Orthorhombic MgGa2S4 from first principles

MgGa2S4 was modelled from CaGa2S4 (Cccm) by replacing Ca by Mg.

GPAW relaxed the cell in PBEsol, with GPAW's PBE PAW data sets, plane waves to 550 eV, Gaussian smearing of 0.02 eV. A copy was also relaxed with the machine-learned potential PET-OMat-S.

Computing times, on virtual CPUs of a shared server
Method | k-points | One run
PBEsol (GPAW) | 5×5×3 | 3.7 min on 2 CPUs
PET-OMat-S | n/a | under 1 s on 1 CPU
One run is the wall time to compute the 14-atom cell from scratch, at fixed geometry with those k-points, plus any analysis of its bands, orbitals and charges, which differs between methods.

A machine-learned potential finds that this structure, once disturbed, distorts and gains at least 84 meV per atom. The formation energy's elemental references include the S8 molecule.

Orthorhombic, Cccm (No. 66), with a = 6.000 Å, b = 9.670 Å, c = 9.577 Å
S 8l (0.216, 0.571, 0), 8k (1/4, 1/4, 0.182)
Mg 4b (0, 1/2, 1/4)
Ga 8l (0.002, 0.227, 0)

Mg has 8 S at 2.81 to 2.92 Å; Ga has 4 S at 2.29 to 2.35 Å.

Property | Method and value
Band gap (eV) | PBEsol gives 2.03
Formation energy (eV/atom) | PBEsol gives −0.820, PET-OMat-S gives −0.760
Volume per atom (Å³) | PBEsol gives 19.84, PET-OMat-S gives 20.71
Harmonic-mean hole mass (m_e) | PBEsol gives 0.60

In PBEsol the gap is indirect; the valence edge is mainly S p; the conduction edge is mainly S s and Mg s.

At 0 K, PET-OMat-S finds it unstable, with imaginary vibration at the zone centre (down to 92i cm⁻¹).